Relaxed structures: Fe3Al

In Fe3Al, one Fe atom in 24 (next to 4 Al and 10 Fe) was replaced by Co, Cu or Mo. All runs used one cell of 32 atoms, in which the atoms and the lattice relaxed.

Fe3Al (P4/mmm), spin-polarized, relaxed in PBEsol:
{"group": "P4/mmm", "cell": {"a": 2.939, "c": 5.35}, "sites": [["Al", "1b", 0, 0, 0.5], ["Fe", "1a", 0, 0, 0], ["Fe", "2h", 0.5, 0.5, 0.2349]]}

Co substituting for Fe (next to 4 Al and 10 Fe) in Fe3Al (P4/mmm), 1 in 24, spin-polarized, relaxed in PBEsol:
{"group": "I4mm", "cell": {"a": 8.218, "c": 10.835}, "sites": [["Al", "8d", 0, 0.2468, 0.5004], ["Al", "8d", 0, 0.2489, 0.9995], ["Co", "2a", 0, 0, 0.3711], ["Fe", "2a", 0, 0, 0.1294], ["Fe", "2a", 0, 0, 0.6382], ["Fe", "2a", 0, 0, 0.8645], ["Fe", "4b", 0, 0.5, 0.1307], ["Fe", "4b", 0, 0.5, 0.3685], ["Fe", "8c", 0.2489, 0.2489, 0.3668], ["Fe", "8c", 0.2495, 0.2495, 0.1331], ["Fe", "8d", 0, 0.2486, 0.2495], ["Fe", "8d", 0, 0.2527, 0.7502]]}

Co substituting for Fe (next to 4 Al and 10 Fe) in Fe3Al (P4/mmm), 1 in 24, spin-polarized, relaxed in r2SCAN (doubtful):
{"group": "I4mm", "cell": {"a": 8.534, "c": 10.692}, "sites": [["Al", "8d", 0, 0.2476, 0.4994], ["Al", "8d", 0, 0.2516, 0.9996], ["Co", "2a", 0, 0, 0.3724], ["Fe", "2a", 0, 0, 0.1258], ["Fe", "2a", 0, 0, 0.6328], ["Fe", "2a", 0, 0, 0.8713], ["Fe", "4b", 0, 0.5, 0.1313], ["Fe", "4b", 0, 0.5, 0.3678], ["Fe", "8c", 0.2497, 0.2497, 0.1309], ["Fe", "8c", 0.2498, 0.2498, 0.37], ["Fe", "8d", 0, 0.2474, 0.25], ["Fe", "8d", 0, 0.2501, 0.75]]}

Cu substituting for Fe (next to 4 Al and 10 Fe) in Fe3Al (P4/mmm), 1 in 24, spin-polarized, relaxed in PBEsol:
{"group": "I4mm", "cell": {"a": 8.266, "c": 10.8}, "sites": [["Al", "8d", 0, 0.2486, 0.9998], ["Al", "8d", 0, 0.2512, 0.5017], ["Cu", "2a", 0, 0, 0.3729], ["Fe", "2a", 0, 0, 0.1299], ["Fe", "2a", 0, 0, 0.6355], ["Fe", "2a", 0, 0, 0.8651], ["Fe", "4b", 0, 0.5, 0.1305], ["Fe", "4b", 0, 0.5, 0.3697], ["Fe", "8c", 0.2489, 0.2489, 0.3675], ["Fe", "8c", 0.2499, 0.2499, 0.1313], ["Fe", "8d", 0, 0.2519, 0.7502], ["Fe", "8d", 0, 0.2521, 0.2485]]}

Cu substituting for Fe (next to 4 Al and 10 Fe) in Fe3Al (P4/mmm), 1 in 24, spin-polarized, relaxed in r2SCAN:
{"group": "I4mm", "cell": {"a": 8.521, "c": 10.775}, "sites": [["Al", "8d", 0, 0.2487, 0.5005], ["Al", "8d", 0, 0.2496, 0.9998], ["Cu", "2a", 0, 0, 0.3729], ["Fe", "2a", 0, 0, 0.1286], ["Fe", "2a", 0, 0, 0.6361], ["Fe", "2a", 0, 0, 0.8696], ["Fe", "4b", 0, 0.5, 0.1296], ["Fe", "4b", 0, 0.5, 0.3696], ["Fe", "8c", 0.2493, 0.2493, 0.369], ["Fe", "8c", 0.2497, 0.2497, 0.6307], ["Fe", "8d", 0, 0.2507, 0.7504], ["Fe", "8d", 0, 0.2516, 0.2481]]}

Mo substituting for Fe (next to 4 Al and 10 Fe) in Fe3Al (P4/mmm), 1 in 24, spin-polarized, relaxed in PBEsol:
{"group": "I4mm", "cell": {"a": 8.053, "c": 11.173}, "sites": [["Al", "8d", 0, 0.25, 0.9988], ["Al", "8d", 0, 0.2561, 0.5047], ["Fe", "2a", 0, 0, 0.1304], ["Fe", "2a", 0, 0, 0.633], ["Fe", "2a", 0, 0, 0.8673], ["Fe", "4b", 0, 0.5, 0.1319], ["Fe", "4b", 0, 0.5, 0.3661], ["Fe", "8c", 0.2475, 0.2475, 0.3668], ["Fe", "8c", 0.2492, 0.2492, 0.1337], ["Fe", "8d", 0, 0.2493, 0.7512], ["Fe", "8d", 0, 0.2573, 0.2478], ["Mo", "2a", 0, 0, 0.3613]]}

Mo substituting for Fe (next to 4 Al and 10 Fe) in Fe3Al (P4/mmm), 1 in 24, spin-polarized, relaxed in r2SCAN (doubtful):
{"group": "I4mm", "cell": {"a": 8.574, "c": 10.8}, "sites": [["Al", "8d", 0, 0.2505, 0.9995], ["Al", "8d", 0, 0.2555, 0.5026], ["Fe", "2a", 0, 0, 0.1266], ["Fe", "2a", 0, 0, 0.6324], ["Fe", "2a", 0, 0, 0.871], ["Fe", "4b", 0, 0.5, 0.1313], ["Fe", "4b", 0, 0.5, 0.3675], ["Fe", "8c", 0.2496, 0.2496, 0.3689], ["Fe", "8c", 0.2498, 0.2498, 0.1316], ["Fe", "8d", 0, 0.2497, 0.7507], ["Fe", "8d", 0, 0.2538, 0.2479], ["Mo", "2a", 0, 0, 0.3679]]}
